Relaxed structures from a DFT study of W on As's site in As2Se3 (C2/m)

They can include metastable forms and reference structures, such as a clean host or a free molecule. Learned potentials proposed many of the starting structures, and made any amorphous part.

A periodic cell (As19Se30W, charge -2, atomic moments summing to 0.7 μB), relaxed in r2SCAN+rVV10:
50
Lattice="-0.8078 0 9.4708 6.8407 -9.333 0.0162 6.8407 9.333 0.0162" pbc="T T T"
Se 5.096 -1.679 0.079
Se 5.102 1.867 0.133
Se 4.962 -5.593 0.25
Se 11.779 0.068 0.348
Se 5.048 5.623 0.317
As 2.817 1.918 1.228
As 9.483 3.747 1.207
As 2.894 -1.705 1.276
As 9.596 -3.725 1.451
As 9.544 -0.151 1.497
Se 7.031 -3.823 2.61
Se 7.229 7.545 2.731
Se 7.182 -7.501 2.778
Se 6.949 -0.041 2.758
Se 7.052 3.813 2.761
Se 10.302 -1.839 3.135
Se 3.577 -3.72 3.186
Se 3.62 0.043 3.247
Se 10.188 1.866 3.224
Se 3.538 3.781 3.23
As 8.138 -5.641 4.085
As 7.591 -1.966 4.096
As 1.387 0.009 4.117
As 7.966 1.924 4.102
As 8.184 5.691 4.082
As 5.23 -2.152 5.222
As 4.693 -5.733 5.282
As 11.538 -0.022 5.387
As 4.916 5.604 5.468
As 4.592 1.414 5.912
Se 9.455 -3.663 6.326
Se 9.294 -0.023 6.335
Se 9.315 3.777 6.273
Se 2.731 -1.682 6.37
Se 2.204 1.937 6.479
Se 5.891 -4.03 6.62
Se 5.654 -7.521 6.702
Se 5.781 7.598 6.761
Se 5.976 -0.532 6.881
Se 5.796 3.911 6.874
W 3.581 0.155 7.757
As 3.36 -3.705 8.118
As 3.407 3.877 8.146
As 10.131 -1.836 8.214
As 10.02 1.823 8.158
Se 1.304 0.071 9.105
Se 7.938 5.726 9.148
Se 7.849 -1.912 9.23
Se 7.768 1.96 9.16
Se 7.884 -5.588 9.254

A periodic cell (As39Se60W, charge -2, atomic moments summing to 0.8 μB), relaxed in r2SCAN+rVV10:
100
Lattice="-13.6814 0 -0.0324 -6.0329 9.333 -9.487 -6.0329 -9.333 -9.487" pbc="T T T"
Se -13.892 0.052 -18.685
As -16.149 -0.13 -17.488
Se -11.774 -1.892 -16.276
Se -11.856 1.857 -16.255
Se -18.714 -0.057 -16.176
Se -15.242 -1.841 -15.964
Se -22.274 -0.013 -15.803
Se -15.487 1.863 -15.768
As -10.765 -3.74 -14.884
As -10.813 0.001 -14.882
As -10.886 3.749 -14.934
As -17.714 1.862 -14.826
As -18.002 -1.921 -14.7
As -20.309 -2.041 -13.676
As -14.221 3.746 -13.661
As -14.09 -3.747 -13.584
As -14.184 -0.017 -13.612
As -21.371 1.5 -13.169
Se -9.473 -5.552 -12.733
Se -16.401 -0.053 -12.661
Se -16.43 3.752 -12.674
Se -9.542 5.649 -12.666
Se -16.314 -3.75 -12.638
Se -9.448 -1.699 -12.589
Se -9.973 1.937 -12.516
Se -13.149 5.579 -12.29
Se -13.06 -5.593 -12.241
Se -19.808 -3.98 -12.237
Se -13.114 -1.839 -12.223
Se -13.252 1.869 -12.233
Se -20.098 3.71 -12.173
Se -19.774 -0.419 -12.002
W -8.615 0.136 -11.237
As -8.758 -3.653 -10.901
As -15.636 1.849 -10.866
As -8.79 -7.471 -10.77
As -15.544 -5.625 -10.787
As -15.535 -1.9 -10.786
As -8.76 3.837 -10.789
As -15.562 5.616 -10.813
As -8.753 7.475 -10.787
Se -11.045 -3.675 -9.86
Se -10.907 0.056 -9.885
Se -11.087 -7.408 -9.846
Se -17.862 -5.624 -9.805
Se -17.878 -1.937 -9.793
Se -17.982 1.853 -9.823
Se -17.909 5.618 -9.822
Se -11.137 3.743 -9.717
Se -11.047 7.443 -9.75
Se -7.883 -1.658 -9.407
Se -7.87 1.846 -9.406
Se -7.905 -5.546 -9.21
Se -14.642 -3.739 -9.158
Se -14.715 0.032 -9.203
Se -14.714 3.698 -9.224
Se -7.819 5.577 -9.232
Se -14.653 7.441 -9.204
Se -14.67 -7.488 -9.142
As -10.241 -5.588 -8.278
As -10.113 -1.75 -8.268
As -10.201 1.922 -8.316
As -16.999 -7.487 -8.174
As -16.978 -3.738 -8.156
As -17.056 0.005 -8.242
As -17.037 3.728 -8.235
As -17.016 7.453 -8.165
As -10.11 5.691 -8.035
Se -5.818 -3.705 -6.854
Se -12.643 -1.842 -6.823
Se -5.847 0.013 -6.785
Se -12.59 1.863 -6.805
Se -12.609 5.568 -6.764
Se -12.681 -5.612 -6.739
Se -5.811 3.749 -6.725
Se -16.277 1.854 -6.375
Se -16.211 5.587 -6.407
Se -16.278 -5.638 -6.309
Se -9.4 -3.729 -6.302
Se -16.28 -1.862 -6.343
Se -9.372 -0.002 -6.301
Se -9.336 3.76 -6.279
As -11.645 -3.708 -5.444
As -4.849 -1.858 -5.433
As -11.618 -0.014 -5.438
As -4.813 1.86 -5.399
As -11.568 3.703 -5.394
As -8.115 -1.866 -4.17
As -14.861 3.641 -4.154
As -14.935 -3.815 -4.107
As -14.919 -0.043 -4.124
As -8.044 1.859 -4.108
Se -10.317 -1.847 -3.164
Se -3.492 -0.002 -3.164
Se -10.271 1.869 -3.174
Se -13.921 -1.878 -2.781
Se -7.054 -0.02 -2.776
Se -13.904 1.804 -2.779
As -9.514 -0.031 -1.307
Se -11.844 -0.009 -0.347

A periodic cell (As19Se30W, charge -2, atomic moments summing to 0.8 μB), relaxed in r2SCAN+rVV10:
50
Lattice="-0.8078 0 9.4708 6.8407 -9.333 0.0162 6.8407 9.333 0.0162" pbc="T T T"
Se 5.04 -1.752 0.087
Se 5.018 1.773 0.097
Se 11.897 0.008 0.241
Se 5.037 5.593 0.242
Se 5.033 -5.58 0.255
As 2.779 -1.886 1.309
As 2.764 1.899 1.317
As 9.633 -3.519 1.428
As 9.628 3.548 1.426
As 9.735 0.016 1.609
Se 7.016 -3.757 2.705
Se 6.951 0.007 2.669
Se 6.996 3.771 2.687
Se 7.273 -7.494 2.814
Se 7.288 7.498 2.791
Se 10.418 -1.821 3.094
Se 10.401 1.84 3.106
Se 3.593 -3.76 3.24
Se 3.685 0.006 3.232
Se 3.596 3.763 3.252
As 8.173 -5.583 4.13
As 8.173 5.597 4.114
As 7.402 -1.872 4.208
As 1.506 0.004 4.2
As 7.371 1.899 4.193
As 5.041 -1.988 5.141
As 5.012 1.998 5.14
As 4.772 -5.632 5.336
As 4.763 5.648 5.329
As 11.513 0.011 5.407
Se 9.372 -3.71 6.273
Se 9.382 3.73 6.282
Se 9.256 0.012 6.403
Se 2.443 1.746 6.441
Se 2.445 -1.753 6.451
Se 5.876 -3.821 6.612
Se 5.865 3.833 6.606
Se 5.745 -7.525 6.678
Se 5.505 0.008 6.707
Se 5.743 7.541 6.669
W 3.221 0.009 7.898
As 3.304 -3.78 8.189
As 10.075 -1.8 8.16
As 10.079 1.823 8.174
As 3.3 3.801 8.201
Se 7.884 -5.688 9.222
Se 7.849 -1.944 9.206
Se 7.848 1.957 9.205
Se 7.892 5.697 9.216
Se 1.117 0.002 9.306

A periodic cell (As39Se60W, charge -2, atomic moments summing to 0.8 μB), relaxed in r2SCAN+rVV10:
100
Lattice="-13.6814 0 -0.0324 -6.0329 9.333 -9.487 -6.0329 -9.333 -9.487" pbc="T T T"
Se -13.812 -0.002 -18.755
As -16.05 -0.019 -17.389
Se -18.718 -0.013 -16.277
Se -11.767 -1.816 -16.249
Se -11.77 1.841 -16.24
Se -15.301 -1.843 -15.893
Se -22.192 0.012 -15.87
Se -15.305 1.826 -15.908
As -10.813 -3.729 -14.9
As -10.708 0.025 -14.864
As -10.813 3.757 -14.884
As -18.162 -1.857 -14.711
As -18.22 1.849 -14.692
As -20.616 1.948 -13.862
As -20.533 -1.926 -13.789
As -14.1 -3.742 -13.607
As -14.152 -0.007 -13.574
As -14.128 3.732 -13.612
Se -9.519 -5.57 -12.707
Se -16.33 -3.712 -12.678
Se -16.35 3.714 -12.66
Se -9.528 5.595 -12.717
Se -16.391 -0.002 -12.63
Se -9.599 -1.749 -12.529
Se -9.65 1.789 -12.508
Se -13.096 -5.592 -12.26
Se -19.875 -3.776 -12.277
Se -19.934 3.777 -12.319
Se -13.111 5.576 -12.267
Se -13.137 -1.831 -12.206
Se -20.228 0.018 -12.207
Se -13.149 1.837 -12.212
W -8.927 -0.04 -11.07
As -8.829 3.684 -10.853
As -8.765 -7.51 -10.771
As -15.544 -5.594 -10.825
As -15.588 -1.846 -10.831
As -15.581 1.861 -10.844
As -15.543 5.592 -10.831
As -8.745 7.456 -10.754
As -8.808 -3.755 -10.724
Se -17.939 -1.87 -9.854
Se -11.035 -7.442 -9.775
Se -17.887 -5.615 -9.849
Se -11.098 -3.675 -9.753
Se -17.935 1.896 -9.844
Se -17.888 5.625 -9.843
Se -11.032 7.407 -9.763
Se -11.072 -0.005 -9.693
Se -11.096 3.675 -9.748
Se -7.922 1.751 -9.402
Se -7.958 -1.747 -9.332
Se -14.649 -7.45 -9.209
Se -7.851 -5.576 -9.213
Se -14.705 -3.719 -9.18
Se -14.726 0.002 -9.169
Se -14.693 3.723 -9.191
Se -7.834 5.59 -9.24
Se -14.646 7.454 -9.213
As -16.993 -7.469 -8.204
As -17.037 -3.723 -8.239
As -10.245 -1.903 -8.179
As -17.057 0.014 -8.227
As -10.221 1.908 -8.23
As -17.025 3.735 -8.24
As -16.996 7.471 -8.203
As -10.097 5.783 -8.065
As -10.128 -5.826 -8.035
Se -5.841 -3.734 -6.765
Se -5.818 3.75 -6.755
Se -12.676 -5.613 -6.742
Se -12.608 -1.887 -6.706
Se -5.846 0.021 -6.749
Se -12.565 1.886 -6.732
Se -12.654 5.596 -6.734
Se -16.241 -5.574 -6.366
Se -16.298 -1.848 -6.375
Se -16.272 1.865 -6.381
Se -16.234 5.608 -6.367
Se -9.369 -3.769 -6.229
Se -9.363 -0.014 -6.209
Se -9.338 3.76 -6.234
As -4.844 -1.857 -5.403
As -4.807 1.882 -5.381
As -11.604 -3.768 -5.341
As -11.588 0.003 -5.335
As -11.552 3.762 -5.33
As -14.94 -3.705 -4.17
As -8.115 -1.869 -4.186
As -8.1 1.861 -4.177
As -14.926 0.01 -4.126
As -14.939 3.739 -4.149
Se -10.314 -1.87 -3.168
Se -3.491 0.014 -3.178
Se -10.306 1.873 -3.175
Se -13.911 -1.859 -2.795
Se -7.07 -0.008 -2.81
Se -13.897 1.872 -2.812
As -9.477 -0.008 -1.324
Se -11.825 0.006 -0.354

A periodic cell (As39Se60W, atomic moments summing to 0.9 μB), relaxed in r2SCAN+rVV10:
100
Lattice="-13.6814 0 -0.0324 -6.0329 9.333 -9.487 -6.0329 -9.333 -9.487" pbc="T T T"
Se -13.893 -0.016 -18.635
As -16.253 -0.029 -17.65
Se -11.841 -1.838 -16.251
Se -18.681 -0.013 -16.251
Se -11.845 1.864 -16.23
Se -15.469 -1.899 -15.83
Se -22.271 0.007 -15.842
Se -15.438 1.825 -15.796
As -10.851 -3.729 -14.927
As -17.698 -1.892 -14.86
As -10.809 0.012 -14.892
As -17.679 1.853 -14.885
As -10.833 3.753 -14.884
As -14.157 -3.749 -13.613
As -14.089 -0.003 -13.575
As -20.607 2.035 -13.565
As -14.073 3.723 -13.585
As -21.174 -1.657 -13.081
Se -16.384 -3.737 -12.668
Se -16.328 0.02 -12.673
Se -9.204 1.719 -12.659
Se -16.303 3.736 -12.657
Se -9.459 5.598 -12.651
Se -9.509 -5.612 -12.607
Se -9.798 -1.937 -12.442
Se -19.84 3.969 -12.252
Se -13.117 -5.588 -12.244
Se -13.167 -1.883 -12.191
Se -13.056 1.854 -12.22
Se -13.07 5.594 -12.226
Se -20.046 -3.744 -12.069
Se -19.676 0.482 -11.985
W -8.446 -0.204 -11.14
As -8.737 -7.52 -10.755
As -15.573 -5.602 -10.806
As -15.586 -1.855 -10.843
As -15.511 1.894 -10.771
As -8.668 3.753 -10.81
As -15.537 5.603 -10.8
As -8.736 7.466 -10.794
As -8.79 -3.898 -10.748
Se -10.806 -0.047 -9.944
Se -10.993 3.683 -9.882
Se -11.074 -7.485 -9.794
Se -17.902 -5.592 -9.821
Se -17.93 -1.822 -9.811
Se -17.832 1.943 -9.763
Se -17.853 5.592 -9.803
Se -11.053 7.445 -9.817
Se -11.126 -3.799 -9.71
Se -7.826 1.691 -9.372
Se -7.823 -1.85 -9.334
Se -14.685 -7.455 -9.185
Se -7.867 -5.612 -9.157
Se -14.712 -3.723 -9.198
Se -14.666 -0.018 -9.196
Se -14.616 3.753 -9.179
Se -7.849 5.563 -9.167
Se -14.669 7.484 -9.174
As -10.097 1.769 -8.311
As -17.009 -7.47 -8.189
As -17.036 -3.721 -8.219
As -10.147 -1.872 -8.227
As -17 0.021 -8.214
As -16.948 3.768 -8.153
As -10.182 5.555 -8.165
As -16.99 7.488 -8.179
As -10.23 -5.622 -8.119
Se -12.623 -5.593 -6.772
Se -12.606 -1.864 -6.805
Se -5.818 0.008 -6.802
Se -12.626 1.842 -6.819
Se -5.782 3.735 -6.84
Se -12.643 5.576 -6.76
Se -5.83 -3.741 -6.746
Se -16.257 -5.587 -6.351
Se -9.37 -0.016 -6.353
Se -9.387 -3.75 -6.319
Se -16.274 -1.855 -6.336
Se -16.255 1.885 -6.288
Se -9.374 3.725 -6.329
Se -16.252 5.665 -6.307
As -11.614 -3.706 -5.399
As -4.826 -1.846 -5.408
As -11.616 0.009 -5.447
As -4.839 1.872 -5.434
As -11.617 3.681 -5.433
As -14.864 -3.608 -4.152
As -8.05 -1.874 -4.104
As -14.901 0.06 -4.127
As -8.068 1.861 -4.115
As -14.911 3.794 -4.068
Se -10.285 -1.869 -3.179
Se -10.299 1.859 -3.193
Se -3.46 0.009 -3.132
Se -13.885 -1.786 -2.766
Se -13.905 1.889 -2.751
Se -7.055 -0.002 -2.74
As -9.523 -0.001 -1.322
Se -11.85 0.005 -0.34

A periodic cell (As19Se30W, atomic moments summing to 0.8 μB), relaxed in r2SCAN+rVV10:
50
Lattice="-0.8078 0 9.4708 6.8407 -9.333 0.0162 6.8407 9.333 0.0162" pbc="T T T"
Se 4.938 1.67 0.244
Se 5.089 -5.637 0.345
Se 5.095 5.541 0.388
Se 11.874 -0.019 0.481
As 3.186 -1.599 0.641
As 2.542 1.942 1.156
As 9.6 3.7 1.276
As 9.572 -3.736 1.364
As 9.558 -0.028 1.362
Se 7.016 -3.758 2.679
Se 6.908 0.013 2.673
Se 6.992 3.785 2.661
Se 7.186 7.471 2.737
Se 7.031 -7.509 2.795
Se 10.157 -1.824 3.346
Se 10.139 1.85 3.29
Se 3.393 3.735 3.322
Se 3.482 -3.769 3.423
Se 3.47 0 3.452
As 7.874 -1.859 4.044
As 7.849 1.907 4.021
As 8.01 -5.611 4.14
As 8.007 5.609 4.139
As 1.141 -0.042 4.158
As 4.517 1.62 5.133
As 4.64 -5.632 5.162
As 4.699 -2.011 5.196
As 11.719 -0.042 5.484
As 4.941 5.569 5.508
Se 9.512 -3.737 6.425
Se 2.563 -1.916 6.43
Se 9.472 -0.053 6.431
Se 9.375 3.663 6.415
Se 5.777 -3.878 6.509
Se 2.522 1.72 6.505
Se 5.764 -7.481 6.748
Se 5.455 -0.071 6.74
Se 5.876 7.48 6.849
Se 5.754 3.74 6.862
As 3.512 -3.967 8.064
As 3.518 3.769 8.14
W 3.293 -0.201 8.183
As 10.283 1.738 8.164
As 10.304 -1.899 8.259
Se 0.796 0.343 9.008
Se 8.062 5.687 9.129
Se 7.966 -1.907 9.196
Se 7.892 1.879 9.226
Se 7.831 -5.503 9.264
Se 4.703 -1.957 9.442

A periodic cell (As39Se60W, atomic moments summing to 0.9 μB), relaxed in r2SCAN+rVV10:
100
Lattice="-13.6814 0 -0.0324 -6.0329 9.333 -9.487 -6.0329 -9.333 -9.487" pbc="T T T"
Se -13.917 0.003 -18.587
As -16.266 0.042 -17.664
Se -11.796 -1.859 -16.246
Se -18.733 0.038 -16.221
Se -11.801 1.831 -16.217
Se -15.476 -1.803 -15.804
Se -15.495 1.908 -15.819
Se -22.232 -0.015 -15.674
As -10.863 -3.75 -14.872
As -17.696 -1.824 -14.871
As -17.741 1.949 -14.885
As -10.854 3.727 -14.854
As -10.814 -0.013 -14.832
As -20.965 -1.92 -13.787
As -20.978 1.839 -13.657
As -14.253 3.81 -13.743
As -13.987 -3.713 -13.554
As -14.072 0.037 -13.578
Se -9.461 -5.609 -12.592
Se -16.246 -3.679 -12.642
Se -16.325 0 -12.626
Se -16.405 3.735 -12.632
Se -9.494 5.572 -12.554
Se -9.401 -1.891 -12.538
Se -9.449 1.708 -12.49
Se -19.867 -3.835 -12.418
Se -13.156 1.921 -12.267
Se -13.171 5.573 -12.305
Se -13.083 -5.501 -12.179
Se -13.022 -1.781 -12.237
Se -20.162 -0.04 -12.166
Se -19.984 3.743 -12.219
As -15.352 -5.584 -10.895
As -15.513 1.884 -10.873
As -8.736 -7.478 -10.775
As -8.486 -3.831 -10.812
As -15.452 -1.864 -10.794
W -8.754 -0.15 -10.784
As -8.691 3.791 -10.779
As -15.516 5.607 -10.824
As -8.719 7.491 -10.739
Se -11.274 0.316 -10.017
Se -10.852 -3.533 -9.884
Se -17.794 -1.931 -9.865
Se -11.052 -7.389 -9.798
Se -17.847 -5.621 -9.778
Se -17.903 1.889 -9.816
Se -11.086 3.806 -9.77
Se -17.881 5.642 -9.779
Se -11.074 7.478 -9.797
Se -7.374 -1.94 -9.476
Se -14.607 -7.462 -9.225
Se -7.981 1.687 -9.228
Se -14.672 3.748 -9.191
Se -14.638 7.477 -9.216
Se -7.801 -5.615 -9.108
Se -14.604 -3.711 -9.147
Se -14.68 0.043 -9.126
Se -7.835 5.588 -9.148
As -9.851 -1.467 -8.891
As -16.967 -7.411 -8.272
As -10.346 1.949 -8.279
As -16.935 -3.737 -8.232
As -16.975 0.007 -8.214
As -17.01 3.696 -8.249
As -16.974 7.476 -8.213
As -10.121 -5.496 -8.124
As -10.189 5.66 -8.13
Se -12.663 -5.528 -6.761
Se -5.819 -3.767 -6.763
Se -5.881 -0.012 -6.765
Se -5.824 3.738 -6.767
Se -12.637 5.631 -6.776
Se -12.591 -1.789 -6.703
Se -12.679 1.89 -6.698
Se -16.294 -1.849 -6.272
Se -16.307 1.834 -6.333
Se -9.428 3.766 -6.31
Se -16.242 -5.609 -6.212
Se -9.411 -3.704 -6.199
Se -16.239 5.591 -6.226
Se -9.376 0.058 -6.082
As -4.873 -1.868 -5.41
As -4.865 1.853 -5.405
As -11.643 3.77 -5.37
As -11.658 -3.648 -5.35
As -11.687 0.016 -5.296
As -8.294 1.695 -4.38
As -8.161 -1.886 -4.185
As -14.9 3.637 -4.171
As -14.916 -3.732 -4.104
As -14.901 -0.029 -4.073
Se -10.358 -1.863 -3.144
Se -3.468 0.002 -3.083
Se -10.342 1.923 -3.133
Se -7.144 -0.006 -2.873
Se -13.919 -1.866 -2.7
Se -13.9 1.827 -2.723
As -9.455 0.012 -1.357
Se -11.825 0.01 -0.296

A periodic cell (As19Se30W, charge -4, atomic moments summing to 0.8 μB), relaxed in r2SCAN+rVV10:
50
Lattice="-0.8078 0 9.4708 6.8407 -9.333 0.0162 6.8407 9.333 0.0162" pbc="T T T"
Se 4.97 -5.598 0.322
Se 11.808 0.015 0.333
Se 4.98 5.63 0.321
As 2.827 -1.796 1.08
As 2.834 1.822 1.085
As 9.568 -3.847 1.356
As 9.438 0.009 1.373
As 9.559 3.871 1.357
Se 7.075 0.007 2.718
Se 7.18 -7.49 2.755
Se 7.053 -3.814 2.778
Se 7.047 3.833 2.78
Se 7.173 7.521 2.758
Se 3.624 0.011 3.016
Se 3.53 -3.683 3.186
Se 10.239 -1.853 3.205
Se 10.235 1.878 3.202
Se 3.542 3.706 3.19
As 1.445 0.014 3.995
As 8.177 -5.676 4.127
As 8.022 -1.912 4.086
As 8.02 1.935 4.086
As 8.169 5.703 4.127
As 4.771 -5.606 5.415
As 11.627 0.011 5.437
As 4.784 5.63 5.417
As 5.076 -1.224 5.773
As 5.081 1.226 5.763
Se 9.312 -3.71 6.28
Se 9.382 0.013 6.254
Se 9.3 3.732 6.28
Se 2.296 -1.813 6.424
Se 2.298 1.836 6.431
Se 5.672 -7.49 6.791
Se 5.731 -3.981 6.834
Se 5.737 3.991 6.823
Se 5.674 7.516 6.801
Se 6.423 0.006 7.354
W 3.76 0.011 7.604
As 3.303 -3.686 7.898
As 3.311 3.702 7.894
As 10.131 -1.877 8.268
As 10.125 1.897 8.269
Se 1.377 0.014 8.913
Se 7.837 -5.604 9.167
Se 7.829 5.63 9.164
Se 7.809 -1.931 9.284
Se 7.807 1.948 9.282
Se 4.28 -1.782 9.455
Se 4.287 1.804 9.455

A periodic cell (As39Se60W, charge -4, atomic moments summing to 0.9 μB), relaxed in r2SCAN+rVV10:
100
Lattice="-13.6814 0 -0.0324 -6.0329 9.333 -9.487 -6.0329 -9.333 -9.487" pbc="T T T"
Se -13.845 -0.004 -18.68
As -16.219 0.006 -17.668
Se -18.619 0.008 -16.323
Se -11.801 -1.892 -16.201
Se -11.806 1.884 -16.205
Se -22.278 -0.007 -15.92
Se -15.437 -1.862 -15.818
Se -15.431 1.863 -15.809
As -17.663 -1.874 -14.898
As -10.779 -0.006 -14.87
As -17.664 1.898 -14.899
As -10.7 -3.695 -14.811
As -10.721 3.697 -14.827
As -14.166 -3.757 -13.677
As -14.14 0.001 -13.683
As -14.179 3.751 -13.682
As -20.639 -1.215 -13.361
As -20.646 1.185 -13.377
Se -9.453 -5.654 -12.786
Se -9.451 5.643 -12.781
Se -16.38 -3.759 -12.699
Se -16.342 -0.001 -12.724
Se -16.388 3.761 -12.7
Se -9.789 -1.852 -12.578
Se -9.792 1.838 -12.578
Se -13.095 -5.59 -12.326
Se -13.173 -1.875 -12.28
Se -13.174 1.885 -12.287
Se -13.093 5.585 -12.323
Se -19.935 -3.997 -12.128
Se -19.933 3.973 -12.141
Se -19.33 0.001 -11.733
W -8.308 -0.005 -11.486
As -8.615 -3.688 -11.13
As -8.62 3.667 -11.136
As -15.531 -1.893 -10.857
As -15.534 1.889 -10.85
As -8.674 -7.469 -10.774
As -15.546 -5.616 -10.821
As -15.542 5.604 -10.821
As -8.671 7.446 -10.775
Se -10.715 -0.001 -10.114
Se -11.025 -7.462 -9.848
Se -17.864 -5.607 -9.847
Se -11.044 -3.713 -9.836
Se -17.87 -1.943 -9.771
Se -17.867 1.942 -9.76
Se -11.042 3.709 -9.84
Se -17.858 5.588 -9.843
Se -11.018 7.449 -9.843
Se -7.756 -1.78 -9.591
Se -7.757 1.772 -9.598
Se -14.65 0 -9.257
Se -14.671 -7.467 -9.186
Se -7.847 -5.604 -9.197
Se -14.633 -3.728 -9.224
Se -14.629 3.725 -9.224
Se -7.836 5.595 -9.194
Se -14.671 7.465 -9.186
As -10.042 -1.824 -8.5
As -10.047 1.826 -8.505
As -10.139 -5.51 -8.258
As -10.128 5.513 -8.252
As -17.007 -7.466 -8.19
As -16.968 -3.767 -8.177
As -16.998 0.001 -8.23
As -16.964 3.773 -8.167
As -17.005 7.465 -8.192
Se -12.566 -1.826 -6.903
Se -12.563 1.83 -6.898
Se -12.643 -5.572 -6.776
Se -5.735 -3.752 -6.775
Se -5.762 -0.001 -6.809
Se -5.718 3.748 -6.76
Se -12.636 5.581 -6.775
Se -9.349 -3.734 -6.376
Se -16.209 -1.868 -6.398
Se -16.201 1.857 -6.389
Se -9.344 3.735 -6.36
Se -16.175 -5.681 -6.344
Se -9.291 0.001 -6.304
Se -16.16 5.676 -6.336
As -11.604 -3.675 -5.512
As -11.546 0.003 -5.511
As -11.602 3.686 -5.504
As -4.759 -1.869 -5.429
As -4.743 1.869 -5.415
As -8.079 -1.851 -4.195
As -14.863 -0.01 -4.163
As -8.085 1.838 -4.203
As -14.782 -3.709 -4.126
As -14.777 3.687 -4.126
Se -10.285 -1.863 -3.201
Se -3.432 -0.007 -3.237
Se -10.285 1.861 -3.203
Se -13.859 -1.801 -2.792
Se -7.044 -0.003 -2.833
Se -13.859 1.78 -2.791
As -9.526 -0.007 -1.349
Se -11.837 -0.01 -0.391

A periodic cell (As19Se30W, charge +3), relaxed in HSE06:
50
Lattice="-0.8078 0 9.4708 6.8407 -9.333 0.0162 6.8407 9.333 0.0162" pbc="T T T"
Se 5.061 -1.765 0.164
Se 5.062 1.773 0.158
Se 4.993 -5.635 0.294
Se 11.835 -0.002 0.331
Se 4.998 5.632 0.284
As 9.532 -3.623 1.283
As 9.528 3.623 1.281
As 2.798 -2.023 1.397
As 9.527 0.001 1.359
As 2.792 2.028 1.392
Se 7.221 -7.456 2.705
Se 7.033 -3.756 2.683
Se 7.011 -0.003 2.655
Se 7.027 3.754 2.678
Se 7.217 7.454 2.703
Se 3.406 -3.703 3.196
Se 10.201 -1.875 3.231
Se 10.194 1.875 3.227
Se 3.411 3.694 3.199
Se 3.514 -0.005 3.292
As 7.941 -1.874 4.016
As 7.932 1.872 4.011
As 7.998 -5.576 4.106
As 1.306 -0.002 4.113
As 7.99 5.574 4.1
As 4.793 -1.892 5.369
As 11.675 0.003 5.438
As 4.794 1.888 5.372
As 4.851 5.622 5.443
As 4.855 -5.619 5.451
Se 9.433 -3.762 6.33
Se 9.448 0.003 6.313
Se 9.434 3.764 6.338
Se 2.62 -1.791 6.42
Se 2.618 1.787 6.414
Se 5.793 -3.748 6.738
Se 5.786 3.75 6.738
Se 5.805 -7.483 6.783
Se 5.61 -0.004 6.806
Se 5.804 7.484 6.777
As 3.318 -3.877 8.14
As 3.323 3.87 8.136
As 10.191 -1.789 8.182
W 3.333 0.001 8.211
As 10.192 1.788 8.185
Se 7.894 -5.598 9.25
Se 7.874 -1.854 9.189
Se 1.222 -0.002 9.163
Se 7.872 1.845 9.188
Se 7.895 5.599 9.245

A periodic cell (As19Se30W, charge +2, net moment 1 μB), relaxed in HSE06:
50
Lattice="-0.8078 0 9.4708 6.8407 -9.333 0.0162 6.8407 9.333 0.0162" pbc="T T T"
Se 5.044 -1.796 0.16
Se 5.041 1.803 0.158
Se 4.98 -5.612 0.31
Se 11.799 0 0.336
Se 4.988 5.613 0.302
As 9.528 -3.66 1.305
As 9.523 0.001 1.343
As 9.519 3.658 1.3
As 2.799 -1.959 1.392
As 2.799 1.956 1.391
Se 7.216 -7.467 2.715
Se 7.039 -3.752 2.695
Se 7.006 -0.001 2.696
Se 7.027 3.75 2.693
Se 7.222 7.462 2.709
Se 3.426 -3.731 3.219
Se 10.206 -1.855 3.197
Se 10.203 1.862 3.188
Se 3.439 3.731 3.232
Se 3.53 -0.003 3.263
As 7.959 -1.875 4.031
As 7.954 1.874 4.025
As 8.036 -5.576 4.098
As 1.312 -0.001 4.099
As 8.024 5.571 4.096
As 4.833 -5.628 5.429
As 4.822 -1.917 5.384
As 11.664 0.001 5.445
As 4.816 1.914 5.382
As 4.824 5.625 5.421
Se 9.433 -3.729 6.31
Se 9.436 0.004 6.331
Se 9.438 3.733 6.313
Se 2.621 -1.79 6.383
Se 2.618 1.788 6.382
Se 5.789 -3.755 6.742
Se 5.784 3.752 6.736
Se 5.795 -7.484 6.774
Se 5.623 -0.004 6.814
Se 5.792 7.484 6.766
W 3.327 -0.005 8.123
As 3.326 -3.833 8.186
As 10.163 -1.825 8.167
As 10.162 1.816 8.17
As 3.328 3.828 8.188
Se 7.872 -1.889 9.179
Se 1.202 0.003 9.222
Se 7.868 1.877 9.175
Se 7.902 5.644 9.246
Se 7.904 -5.642 9.257

A periodic cell (As19Se30W, charge +1, net moment 2 μB), relaxed in HSE06:
50
Lattice="-0.8078 0 9.4708 6.8407 -9.333 0.0162 6.8407 9.333 0.0162" pbc="T T T"
Se 5.033 -1.8 0.196
Se 5.036 1.801 0.191
Se 5.003 -5.602 0.323
Se 5.007 5.603 0.317
Se 11.809 -0.001 0.361
As 9.553 -3.699 1.329
As 2.775 -1.864 1.332
As 9.539 0.002 1.341
As 2.778 1.87 1.328
As 9.549 3.702 1.33
Se 7.138 -7.478 2.738
Se 7.046 -3.771 2.689
Se 6.995 -0.002 2.689
Se 7.042 3.769 2.689
Se 7.135 7.478 2.74
Se 10.198 -1.852 3.23
Se 10.195 1.849 3.224
Se 3.46 -3.762 3.283
Se 3.499 -0.003 3.268
Se 3.464 3.754 3.281
As 7.942 -1.881 4.022
As 7.939 1.878 4.021
As 8.052 -5.605 4.094
As 1.26 -0.001 4.078
As 8.049 5.602 4.095
As 4.814 -1.945 5.309
As 4.817 1.94 5.309
As 4.796 -5.628 5.407
As 4.797 5.627 5.403
As 11.651 0.001 5.457
Se 9.427 -3.729 6.357
Se 2.639 -1.803 6.378
Se 9.424 0.001 6.366
Se 2.641 1.801 6.377
Se 9.425 3.727 6.361
Se 5.792 -3.76 6.693
Se 5.64 -0.003 6.723
Se 5.793 3.758 6.691
Se 5.778 -7.483 6.773
Se 5.779 7.484 6.768
W 3.416 -0.001 8.039
As 3.356 -3.823 8.199
As 10.169 -1.833 8.182
As 10.168 1.833 8.181
As 3.361 3.823 8.192
Se 7.927 -5.639 9.232
Se 7.884 -1.899 9.203
Se 7.883 1.891 9.205
Se 7.923 5.638 9.231
Se 1.167 -0.003 9.252
